Relaxed structures: Na2O

In Na2O, a fraction x of the Na atoms was replaced by K. Every composition used one cell of 12 atoms with 8 of these sites, and the atoms and the lattice relaxed.

Na2O (Fm-3m), relaxed in SCAN (VASP):
{"group": "Fm-3m", "cell": {"a": 5.484}, "sites": [["Na", "8c", 0.25, 0.25, 0.25], ["O", "4a", 0, 0, 0]]}

Na2O (Fm-3m), relaxed in WC (SIESTA):
{"group": "Fm-3m", "cell": {"a": 5.564}, "sites": [["Na", "8c", 0.25, 0.25, 0.25], ["O", "4a", 0, 0, 0]]}

KNa3O2 (Pn-3m), relaxed in PBE (GPAW):
{"group": "Pn-3m", "origin": 2, "cell": {"a": 5.876}, "sites": [["K", "2a", 0.25, 0.25, 0.25], ["Na", "6d", 0.25, 0.25, 0.75], ["O", "4c", 0, 0, 0.5]]}

KNa3O2 (Pn-3m), relaxed in SCAN (VASP):
{"group": "Pn-3m", "origin": 2, "cell": {"a": 5.804}, "sites": [["K", "2a", 0.25, 0.25, 0.25], ["Na", "6d", 0.25, 0.25, 0.75], ["O", "4c", 0, 0, 0.5]]}

KNa3O2 (Pn-3m), relaxed in WC (SIESTA):
{"group": "Pn-3m", "origin": 2, "cell": {"a": 5.819}, "sites": [["K", "2a", 0.25, 0.25, 0.25], ["Na", "6d", 0.25, 0.25, 0.75], ["O", "4c", 0, 0, 0.5]]}

K5Na3O4 (P-43m), unstable to distortion according to a learned potential, relaxed in PBE (GPAW):
{"group": "P-43m", "cell": {"a": 6.199}, "sites": [["K", "1a", 0, 0, 0], ["K", "1b", 0.5, 0.5, 0.5], ["K", "3c", 0, 0.5, 0.5], ["Na", "3d", 0, 0, 0.5], ["O", "4e", 0.2447, 0.2447, 0.2447]]}

K7NaO4 (P-43m), unstable to distortion according to a learned potential, relaxed in PBE (GPAW):
{"group": "P-43m", "cell": {"a": 6.385}, "sites": [["K", "1b", 0.5, 0.5, 0.5], ["K", "3c", 0, 0.5, 0.5], ["K", "3d", 0, 0, 0.5], ["Na", "1a", 0, 0, 0], ["O", "4e", 0.2441, 0.2441, 0.7559]]}

K2O (Fm-3m), relaxed in WC (SIESTA):
{"group": "Fm-3m", "cell": {"a": 6.338}, "sites": [["K", "8c", 0.25, 0.25, 0.25], ["O", "4a", 0, 0, 0]]}
